Tetragonal TiSiP from first principles

This crystal was derived from TaSiP (P4/nmm) by replacing Ta by Ti.

VASP relaxed the cell in r2SCAN, with PBE PAW potentials (Si, P, Ti_sv), a 500 eV cutoff, Gaussian smearing of 0.1 eV. A copy was also relaxed with the hybrid HSE06 (VASP), PBEsol (VASP) and the machine-learned potential SevenNet-l3i5.

Computing times, on virtual CPUs of a shared Intel Xeon server
Method | k-points | One run
r2SCAN (VASP) | 12×12×5 | not given
r2SCAN (GPAW) | 12×12×5 | 4.3 min on 2 CPUs
PBEsol (VASP) | 12×12×5 | not given
HSE06 (VASP) | 10×10×4 | not given
SevenNet-l3i5 | n/a | under 1 s on 1 CPU
PBEsol+DMFT (w2dynamics) | 14×14×6 | not given
One run is the wall time to compute the 6-atom cell from scratch, at fixed geometry with those k-points, plus any analysis of its bands, orbitals and charges, which differs between methods. HSE06 (VASP) takes its exact exchange from every second k-point along each axis. DMFT's k-points and times are for primitive cells, which can have fewer atoms, and one run covers its bands and all the iterations of its loop.

The formation energy's elemental references include orthorhombic P. HSE06 tends to make a metal's bands too wide and its moments too large, so a GGA is often nearer to measurement. The density of states is a broadened average over interpolated bands, and can be 20% or more from the value at the Fermi level itself.

Tetragonal, P4/nmm (No. 129, origin choice 1), with a = 3.387 Å, c = 7.714 Å
Si 2a (0, 0, 0)
P 2c (0, 1/2, 0.387)
Ti 2c (1/2, 0, 0.271)

At 0 K, PBEsol finds no imaginary vibration at the zone centre, though GAM in the program VASP finds it unstable against strain.

Property | r2SCAN | HSE06 | PBEsol | SevenNet-l3i5
Formation energy (eV/atom) | −0.698 | −0.721 | −0.780 | −0.775
Volume per atom (Å³) | 14.75 | 14.44 | 14.38 | 14.94
Bulk modulus (GPa) | 144 | n/a | 150 | 153
Density of states at E_F (states/eV per atom) | 0.33 | 0.25 | 0.35 | n/a
Shear modulus (GPa) | 91 | n/a | 98 | 55
Debye temperature from elasticity (K) | 640 | n/a | 661 | 505
Highest phonon at Γ (cm⁻¹) | n/a | n/a | 462 | 437

It has no band gap in r2SCAN, and the states at the Fermi level are mainly Ti d. It has none in HSE06 either. GAM in the program VASP disagrees on the highest TO phonon at Γ, giving 587 cm⁻¹. Dynamical mean-field theory (PBEsol+DMFT in w2dynamics; U = 3.7 eV and J = 0.57 eV on Ti d; a static U of 2 eV on P p) describes the paramagnet at 600 K. Such results depend on U and J, and some true Mott insulators stay metals. The paramagnet is a Fermi liquid. It has a mass enhancement of 1.1 and no large unscreened d moment.